Relaxed structures: PtSeTe

One point defect at a time was put into PtSeTe: Te-on-Se antisite; Te vacancy; Se-on-Te antisite. The perfect cell has 27 atoms. Its lattice was held, and the atoms relaxed.

PtSeTe (P3m1), relaxed in r2SCAN+D3(BJ) (VASP):
{"group": "P3m1", "cell": {"a": 3.903, "c": 5.099}, "sites": [["Pt", "1c", "2/3", "1/3", 0.008], ["Se", "1b", "1/3", "2/3", 0.2553], ["Te", "1a", 0, 0, 0.7367]]}

A neutral Te-on-Se antisite in PtSeTe (P3m1), 27-atom cell, relaxed in r2SCAN+D3(BJ) (VASP):
{"group": "R3m", "cell": {"a": 11.71, "c": 15.296}, "sites": [["Pt", "9b", 0.1084, 0.5542, 0.781], ["Pt", "9b", 0.1109, 0.2218, 0.7803], ["Pt", "9b", 0.1111, 0.2222, 0.446], ["Se", "3a", 0, 0, 0.5289], ["Se", "3a", 0, 0, 0.8622], ["Se", "18c", 0.0002, 0.3351, 0.1961], ["Te", "3a", 0, 0, 0.204], ["Te", "9b", 0.2218, 0.1109, 0.3553], ["Te", "9b", 0.2219, 0.1109, 0.0242], ["Te", "9b", 0.2219, 0.111, 0.6893]]}

A neutral Te vacancy in PtSeTe (P3m1), 27-atom cell, relaxed in r2SCAN+D3(BJ) (VASP):
{"group": "R3m", "cell": {"a": 11.71, "c": 15.296}, "sites": [["Pt", "9b", 0.2209, 0.1105, 0.9993], ["Pt", "9b", 0.2212, 0.1106, 0.3412], ["Pt", "9b", 0.2214, 0.4428, 0.3366], ["Se", "9b", 0.1053, 0.2105, 0.0842], ["Se", "9b", 0.1083, 0.2165, 0.4169], ["Se", "9b", 0.1094, 0.5547, 0.4169], ["Te", "3a", 0, 0, 0.5797], ["Te", "3a", 0, 0, 0.9076], ["Te", "18c", 0.007, 0.3391, 0.9142]]}

A neutral Se-on-Te antisite in PtSeTe (P3m1), 27-atom cell, relaxed in r2SCAN+D3(BJ) (VASP):
{"group": "R3m", "cell": {"a": 11.71, "c": 15.296}, "sites": [["Pt", "9b", 0.2193, 0.1097, 0.3373], ["Pt", "9b", 0.2221, 0.4442, 0.6672], ["Pt", "9b", 0.2222, 0.4444, 0.3359], ["Se", "3a", 0, 0, 0.2581], ["Se", "9b", 0.1093, 0.5547, 0.0872], ["Se", "9b", 0.1095, 0.5548, 0.7487], ["Se", "9b", 0.1108, 0.5554, 0.4176], ["Te", "3a", 0, 0, 0.5782], ["Te", "3a", 0, 0, 0.9102], ["Te", "18c", 0.0004, 0.3312, 0.2453]]}

A neutral Se-on-Te antisite in PtSeTe (P3m1), 27-atom cell, relaxed in PBE+D3(BJ) (VASP):
{"group": "R3m", "cell": {"a": 11.765, "c": 14.715}, "sites": [["Pt", "9b", 0.2192, 0.1096, 0.3368], ["Pt", "9b", 0.2221, 0.4442, 0.6683], ["Pt", "9b", 0.2222, 0.4444, 0.3363], ["Se", "3a", 0, 0, 0.2538], ["Se", "9b", 0.109, 0.5545, 0.7522], ["Se", "9b", 0.1098, 0.5549, 0.0895], ["Se", "9b", 0.1107, 0.5553, 0.4209], ["Te", "3a", 0, 0, 0.5751], ["Te", "3a", 0, 0, 0.9078], ["Te", "18c", 0.0003, 0.3318, 0.2419]]}
